Relaxed structures: GaAlO3

The amount of Ge in GaAlO3 was varied, by putting it in place of one Al atom (4-fold site) in cells of 30 and 20 atoms. In each cell the atoms and the lattice relaxed.

Ge substituting for Al (4-fold site) in GaAlO3 (Cm), 16.7% Ge, relaxed in PBE (VASP):
30
Lattice="-1.4162 3.0246 5.6973 -4.7285 1.5088 -5.6614 -6.1456 -4.5345 0.0325" pbc="T T T"
O -5.199 0.008 -4.241
Ga -9.434 -1.515 -3.804
O -7.501 -1.523 -3.011
O -9.501 0.007 -2.382
O -3.357 1.494 -2.405
Al -7.635 -0.04 -1.75
Al -7.655 -3.015 -1.687
O -5.778 -0.018 -1.459
O -5.766 3.034 -1.463
Ga -4.738 -1.518 -1.148
Ga -10.898 0.011 -1.095
Ga -4.775 1.505 -1.146
O -7.892 1.519 -0.714
O -1.777 -0.005 -0.624
O -7.956 -1.505 -0.532
O -4.277 1.515 0.641
O -4.265 -1.534 0.655
O -10.411 0.017 0.702
Al -1.438 0.004 1.135
Al -7.582 -1.516 1.213
Ge -7.664 1.51 1.153
O -6.651 -3.028 1.47
O -6.611 -0.008 1.474
Ga -4.613 0 1.828
Ga -4.629 3.022 1.836
O -8.836 -1.516 2.547
O -2.69 0 2.461
O -4.748 1.519 3.265
Al -2.878 1.553 3.854
O -7.201 0.007 4.252

Ge substituting for Al (4-fold site) in GaAlO3 (Cm), 25% Ge, spin-polarized, relaxed in PBE (VASP):
20
Lattice="0.0028 -6.0492 -0.0009 6.1509 1.5095 -0.0676 -1.4476 -3.0232 5.7568" pbc="T T T"
O 1.879 -3.043 0.624
O 1.857 0.015 0.621
Ge 4.62 -4.553 1.056
Al 4.684 -1.512 1.105
O 5.654 -3.02 1.382
O 5.68 -0.02 1.379
Ga 1.465 -4.54 1.83
Ga 1.519 -1.513 1.813
O 3.442 -1.509 2.441
O 3.366 -4.534 2.635
O 1.364 -6.058 3.265
O 1.357 -3.016 3.271
Al 3.234 -6.015 3.892
Al 3.233 -3.057 3.894
O -1.06 -7.55 4.249
O -1.052 -4.542 4.251
Ga -0.025 -6.05 4.57
Ga -0.046 -3.017 4.564
O 2.978 -7.561 4.935
O 2.912 -4.536 5.106
